Crystal record: BaCdOS (P63mc)

The starting structure is a calculated one, made by putting other elements into a structure from the Materials Project or the Crystallography Open Database and relaxing it with the learned potential PET-OMat.

Method
HSE06: hybrid DFT (our DFT code), gave the structure
r2SCAN: meta-GGA DFT (our DFT code), relaxed for itself
SevenNet-0: machine-learned potential, relaxed for itself

Computing times, on virtual CPUs of a shared AMD EPYC server
Method | k-points | One run
HSE06 (our DFT code) | 8×8×2 | 2.5 min on 2 CPUs
r2SCAN (our DFT code) | 8×8×2 | 58 s on 1 CPU
r2SCAN+D3(BJ) (our DFT code) | 8×8×2 | 44 s on 1 CPU
HISS (our DFT code) | 6×6×2 | 97 s on 2 CPUs
SevenNet-0 | n/a | under 1 s on 1 CPU
One run is the wall time to compute the 8-atom cell from scratch, at fixed geometry with those k-points, plus any analysis of its bands, orbitals and charges, which differs between methods. Semilocal runs correct the energies, forces and stresses of HISS (our DFT code) for a coarse k-mesh, and a single run's time leaves them out.

The formation energy's elemental references include the S8 molecule.

Structure
The crystal is hexagonal (P63mc). Its primitive cell in JSON:
{"lattice_angstrom": [[4.1997, 0.0, 0.0], [-2.0998, 3.637, 0.0], [0.0, 0.0, 12.52]], "species": ["O", "O", "S", "S", "Cd", "Cd", "Ba", "Ba"], "fractional": [[0.0, 0.0, 0.0635], [0.0, 0.0, 0.5635], [0.3333, 0.6667, 0.3069], [0.6667, 0.3333, 0.8069], [0.0, 0.0, 0.2331], [0.0, 0.0, 0.7331], [0.3333, 0.6667, 0.0012], [0.6667, 0.3333, 0.5012]]}

Properties
Band gap (eV): HSE06 gives 3.04, r2SCAN gives 2.40
Formation energy (eV/atom): HSE06 gives −1.784, r2SCAN gives −1.906, SevenNet-0 gives −1.683
Volume per atom (Å³): HSE06 gives 23.90, r2SCAN gives 23.90, SevenNet-0 gives 24.92
Bulk modulus (GPa): SevenNet-0 gives 52
Harmonic-mean electron mass (m_e): r2SCAN gives 0.270

HLE16 in the program VASP disagrees on the harmonic-mean electron mass, giving 0.399 m_e.

Stability
At 0 K, PBEsol in our DFT code finds no imaginary vibration at the zone centre.